Relaxed structures: Au2AlPbO4

Biaxial strain was applied to Au2AlPbO4 in the (0001) plane. Positive strain is tensile. Indices refer to the conventional cell of the ordered crystal (P-6m2). The atoms and the rest of the lattice relaxed, so that the only stress is the imposed one.

Au2AlPbO4 (P-6m2), relaxed in PBE (VASP):
{"group": "P-6m2", "cell": {"a": 3.184, "c": 25.862}, "sites": [["Al", "2g", 0, 0, 0.1149], ["Au", "1e", "2/3", "1/3", 0], ["Au", "1f", "2/3", "1/3", 0.5], ["Au", "2h", "1/3", "2/3", 0.2305], ["O", "2h", "1/3", "2/3", 0.149], ["O", "2h", "1/3", "2/3", 0.3091], ["O", "2i", "2/3", "1/3", 0.081], ["O", "2i", "2/3", "1/3", 0.4212], ["Pb", "2g", 0, 0, 0.3652]]}

Au2AlPbO4 (P-6m2), +1% biaxial strain in the (0001) plane, relaxed in PBE (VASP):
{"group": "P-6m2", "cell": {"a": 3.216, "c": 25.718}, "sites": [["Al", "2g", 0, 0, 0.1151], ["Au", "1e", "2/3", "1/3", 0], ["Au", "1f", "2/3", "1/3", 0.5], ["Au", "2h", "1/3", "2/3", 0.2306], ["O", "2h", "1/3", "2/3", 0.149], ["O", "2h", "1/3", "2/3", 0.3097], ["O", "2i", "2/3", "1/3", 0.0812], ["O", "2i", "2/3", "1/3", 0.4208], ["Pb", "2g", 0, 0, 0.3653]]}

Au2AlPbO4 (P-6m2), +2% biaxial strain in the (0001) plane, relaxed in PBE (VASP):
{"group": "P-6m2", "cell": {"a": 3.248, "c": 25.573}, "sites": [["Al", "2g", 0, 0, 0.1152], ["Au", "1e", "2/3", "1/3", 0], ["Au", "1f", "2/3", "1/3", 0.5], ["Au", "2h", "1/3", "2/3", 0.2308], ["O", "2h", "1/3", "2/3", 0.1489], ["O", "2h", "1/3", "2/3", 0.3103], ["O", "2i", "2/3", "1/3", 0.0816], ["O", "2i", "2/3", "1/3", 0.4205], ["Pb", "2g", 0, 0, 0.3654]]}

Au2AlPbO4 (P-6m2), +3% biaxial strain in the (0001) plane, relaxed in PBE (VASP):
{"group": "P-6m2", "cell": {"a": 3.279, "c": 25.427}, "sites": [["Al", "2g", 0, 0, 0.1153], ["Au", "1e", "2/3", "1/3", 0], ["Au", "1f", "2/3", "1/3", 0.5], ["Au", "2h", "1/3", "2/3", 0.231], ["O", "2h", "1/3", "2/3", 0.1489], ["O", "2h", "1/3", "2/3", 0.311], ["O", "2i", "2/3", "1/3", 0.0819], ["O", "2i", "2/3", "1/3", 0.4201], ["Pb", "2g", 0, 0, 0.3655]]}

Au2AlPbO4 (P-6m2), +3% biaxial strain in the (0001) plane, other dimensions held, relaxed in PBE (VASP):
{"group": "P-6m2", "cell": {"a": 3.279, "c": 25.862}, "sites": [["Al", "2g", 0, 0, 0.1154], ["Au", "1e", "2/3", "1/3", 0], ["Au", "1f", "2/3", "1/3", 0.5], ["Au", "2h", "1/3", "2/3", 0.2313], ["O", "2h", "1/3", "2/3", 0.1493], ["O", "2h", "1/3", "2/3", 0.3106], ["O", "2i", "2/3", "1/3", 0.0816], ["O", "2i", "2/3", "1/3", 0.4207], ["Pb", "2g", 0, 0, 0.3656]]}
